Computed properties of La3YAl2O9 (P3m1)

This crystal was modelled from La3YLu2O9 (P3m1; itself made from La2O3 by substitution) by replacing Lu by Al.

We optimised the atoms and lattice with plane-wave HSE06 in VASP, keeping the symmetry. For comparison we relaxed it with r2SCAN (VASP) and the machine-learned potential MACE-MPA-0.

Computing times, on virtual CPUs of a shared AMD EPYC server
Method | k-points | One run
HSE06 (VASP) | 4×4×1 | 13 min on 16 CPUs
r2SCAN (VASP) | 8×8×2 | 2.4 min on 12 CPUs
HSEsol (VASP) | 4×4×1 | 7.5 min on 8 CPUs
MACE-MPA-0 | n/a | under 1 s on 1 CPU
One run is the wall time to compute the 15-atom cell from scratch, at fixed geometry with those k-points, plus any analysis of its bands, orbitals and charges, which differs between methods. Semilocal runs correct the energies, forces and stresses of HSE06 (VASP) for a coarse k-mesh, and a single run's time leaves them out.

A machine-learned potential finds that this structure, once disturbed, distorts and gains at least 318 meV per atom. The HSE06 k-mesh is coarse, which can put its gap about 0.05 eV off.

Trigonal, P3m1 (No. 156), with a = 3.664 Å, c = 17.411 Å
O 1c (2/3, 1/3, 0.1187), 1b (1/3, 2/3, 0.2135), 1a (0, 0, 0.0084), 1c (2/3, 1/3, 0.4386), 1b (1/3, 2/3, 0.5453), 1a (0, 0, 0.3076), 1c (2/3, 1/3, 0.8217), 1b (1/3, 2/3, 0.9181), 1a (0, 0, 0.6886)
Y 1b (1/3, 2/3, 0.0724)
La 1c (2/3, 1/3, 0.5761), 1b (1/3, 2/3, 0.3806), 1b (1/3, 2/3, 0.7649)
Al 1c (2/3, 1/3, 0.2206), 1c (2/3, 1/3, 0.9247)

Property | Method and value
Band gap (eV) | HSE06 gives 3.66, r2SCAN gives 2.86
Formation energy (eV/atom) | HSE06 gives −3.051, r2SCAN gives −3.217, MACE-MPA-0 gives −3.082
Volume per atom (Å³) | HSE06 gives 13.50, r2SCAN gives 13.57, MACE-MPA-0 gives 13.68
Harmonic-mean electron mass (m_e) | HSE06 gives 0.583, r2SCAN gives 0.614

In HSE06 the gap is indirect; the valence edge is mainly O p; the conduction edge is mainly Al s and O s. mBJ in the program VASP has no result, as it failed a test of convergence.

At 0 K, MACE-MPA-0 finds it unstable, with imaginary vibration at the zone centre (down to 181i cm⁻¹).